Crystal record: Ba2Se3S (P1)

This crystal was built from BaS2 (C2/c) by replacing 75% of the S by Se in an ordered pattern.

How was it computed?
Structure relaxed by PBE in the program VASP. Also run on that structure: the hybrid HSE06 (VASP). Relaxed separately: the machine-learned potential PET-MAD-S 1.6.

Computing times, on virtual CPUs of a shared server
Method | k-points | One run
PBE (VASP) | 6×6×3 | 4.3 min on 1 CPU
HSE06 (VASP) | 3×3×2 | 4 min on 2 CPUs
PET-MAD-S 1.6 | n/a | under 1 s on 1 CPU
One run is the wall time to compute the 6-atom cell from scratch, at fixed geometry with those k-points, plus any analysis of its bands, orbitals and charges, which differs between methods.

The formation energy's elemental references include the S8 molecule.

What does the calculation predict?
Property | PBE | HSE06 | PET-MAD-S 1.6
Band gap (eV) | 0.74 | 1.58 | n/a
Formation energy (eV/atom) | −1.415 | n/a | −1.651
Volume per atom (Å³) | 33.01 | n/a | 32.72
Bulk modulus (GPa) | 31 | n/a | 33
Harmonic-mean hole mass (m_e) | 1.21 | n/a | n/a
Shear modulus (GPa) | 13 | n/a | 12
Debye temperature from elasticity (K) | 172 | n/a | 171

In PBE the gap is indirect; the valence edge is mainly Se p; the conduction edge is mainly Se p.

What is known of its stability?
At 0 K, PBE finds no imaginary vibration at the zone centre. Its PBE energy of mixing from BaS2 and BaSe2 in the C2/c structure is +11 meV/atom.

Where are the atoms?
{"space_group": "P1 (No. 1)", "abc_angstrom": [4.951, 5.407, 8.621], "angles": [85.64, 73.89, 63.46], "sites": [["Se", "1a", 0.7221, 0.7985, 0.4787], ["Se", "1a", 0.5038, 0.7163, 0.0289], ["Se", "1a", 0.4989, 0.2802, 0.9715], ["S", "1a", 0.2714, 0.2059, 0.5211], ["Ba", "1a", 0.1228, 0.7496, 0.7458], ["Ba", "1a", 0.881, 0.2495, 0.254]]}

Ba has 2 S at 3.24 to 3.34 and 6 Se at 3.24 to 3.43 Å.